Relaxed structures: Hf4MnFe3

Hydrostatic pressure was applied to Hf4MnFe3. The atoms and the lattice relaxed at each pressure.

Hf4MnFe3 (P4/mmm), spin-polarized, relaxed in r2SCAN (our DFT code):
{"group": "P4/mmm", "cell": {"a": 3.125, "c": 12.558}, "sites": [["Fe", "1d", 0.5, 0.5, 0.5], ["Fe", "2h", 0.5, 0.5, 0.2532], ["Hf", "2g", 0, 0, 0.1255], ["Hf", "2g", 0, 0, 0.3752], ["Mn", "1c", 0.5, 0.5, 0]]}

Hf4MnFe3 (P4/mmm), spin-polarized, relaxed in optPBE-vdW (VASP):
{"group": "P4/mmm", "cell": {"a": 3.143, "c": 12.592}, "sites": [["Fe", "1d", 0.5, 0.5, 0.5], ["Fe", "2h", 0.5, 0.5, 0.253], ["Hf", "2g", 0, 0, 0.1244], ["Hf", "2g", 0, 0, 0.3749], ["Mn", "1c", 0.5, 0.5, 0]]}

Hf4MnFe3 (P4/mmm), spin-polarized, relaxed in HSE06 (our DFT code):
{"group": "P4/mmm", "cell": {"a": 3.135, "c": 12.673}, "sites": [["Fe", "1d", 0.5, 0.5, 0.5], ["Fe", "2h", 0.5, 0.5, 0.2539], ["Hf", "2g", 0, 0, 0.1284], ["Hf", "2g", 0, 0, 0.3761], ["Mn", "1c", 0.5, 0.5, 0]]}

Hf4MnFe3 (P4/mmm), at 2 GPa, spin-polarized, relaxed in r2SCAN (our DFT code):
{"group": "P4/mmm", "cell": {"a": 3.114, "c": 12.505}, "sites": [["Fe", "1d", 0.5, 0.5, 0.5], ["Fe", "2h", 0.5, 0.5, 0.2532], ["Hf", "2g", 0, 0, 0.1253], ["Hf", "2g", 0, 0, 0.3751], ["Mn", "1c", 0.5, 0.5, 0]]}

Hf4MnFe3 (P4/mmm), at 2 GPa, spin-polarized, relaxed in PBEsol (VASP):
{"group": "P4/mmm", "cell": {"a": 3.085, "c": 12.359}, "sites": [["Fe", "1d", 0.5, 0.5, 0.5], ["Fe", "2h", 0.5, 0.5, 0.2528], ["Hf", "2g", 0, 0, 0.1247], ["Hf", "2g", 0, 0, 0.375], ["Mn", "1c", 0.5, 0.5, 0]]}

Hf4MnFe3 (P4/mmm), at 2 GPa, spin-polarized, relaxed in optPBE-vdW (VASP):
{"group": "P4/mmm", "cell": {"a": 3.131, "c": 12.542}, "sites": [["Fe", "1d", 0.5, 0.5, 0.5], ["Fe", "2h", 0.5, 0.5, 0.2531], ["Hf", "2g", 0, 0, 0.1243], ["Hf", "2g", 0, 0, 0.3748], ["Mn", "1c", 0.5, 0.5, 0]]}

Hf4MnFe3 (P4/mmm), at 2 GPa, spin-polarized, relaxed in HSE06 (our DFT code):
{"group": "P4/mmm", "cell": {"a": 3.123, "c": 12.622}, "sites": [["Fe", "1d", 0.5, 0.5, 0.5], ["Fe", "2h", 0.5, 0.5, 0.2539], ["Hf", "2g", 0, 0, 0.1283], ["Hf", "2g", 0, 0, 0.376], ["Mn", "1c", 0.5, 0.5, 0]]}

Hf4MnFe3 (P4/mmm), at 4 GPa, spin-polarized, relaxed in r2SCAN (our DFT code):
{"group": "P4/mmm", "cell": {"a": 3.103, "c": 12.456}, "sites": [["Fe", "1d", 0.5, 0.5, 0.5], ["Fe", "2h", 0.5, 0.5, 0.2531], ["Hf", "2g", 0, 0, 0.125], ["Hf", "2g", 0, 0, 0.3751], ["Mn", "1c", 0.5, 0.5, 0]]}

Hf4MnFe3 (P4/mmm), at 4 GPa, spin-polarized, relaxed in PBEsol (VASP):
{"group": "P4/mmm", "cell": {"a": 3.075, "c": 12.316}, "sites": [["Fe", "1d", 0.5, 0.5, 0.5], ["Fe", "2h", 0.5, 0.5, 0.2528], ["Hf", "2g", 0, 0, 0.1247], ["Hf", "2g", 0, 0, 0.375], ["Mn", "1c", 0.5, 0.5, 0]]}

Hf4MnFe3 (P4/mmm), at 4 GPa, spin-polarized, relaxed in optPBE-vdW (VASP):
{"group": "P4/mmm", "cell": {"a": 3.119, "c": 12.494}, "sites": [["Fe", "1d", 0.5, 0.5, 0.5], ["Fe", "2h", 0.5, 0.5, 0.253], ["Hf", "2g", 0, 0, 0.1243], ["Hf", "2g", 0, 0, 0.3748], ["Mn", "1c", 0.5, 0.5, 0]]}

Hf4MnFe3 (P4/mmm), at 8 GPa, spin-polarized, relaxed in r2SCAN (our DFT code):
{"group": "P4/mmm", "cell": {"a": 3.083, "c": 12.366}, "sites": [["Fe", "1d", 0.5, 0.5, 0.5], ["Fe", "2h", 0.5, 0.5, 0.2531], ["Hf", "2g", 0, 0, 0.1248], ["Hf", "2g", 0, 0, 0.3749], ["Mn", "1c", 0.5, 0.5, 0]]}

Hf4MnFe3 (P4/mmm), at 8 GPa, spin-polarized, relaxed in PBEsol (VASP):
{"group": "P4/mmm", "cell": {"a": 3.055, "c": 12.236}, "sites": [["Fe", "1d", 0.5, 0.5, 0.5], ["Fe", "2h", 0.5, 0.5, 0.2529], ["Hf", "2g", 0, 0, 0.1246], ["Hf", "2g", 0, 0, 0.3749], ["Mn", "1c", 0.5, 0.5, 0]]}

Hf4MnFe3 (P4/mmm), at 8 GPa, spin-polarized, relaxed in optPBE-vdW (VASP):
{"group": "P4/mmm", "cell": {"a": 3.098, "c": 12.406}, "sites": [["Fe", "1d", 0.5, 0.5, 0.5], ["Fe", "2h", 0.5, 0.5, 0.2529], ["Hf", "2g", 0, 0, 0.1243], ["Hf", "2g", 0, 0, 0.3748], ["Mn", "1c", 0.5, 0.5, 0]]}
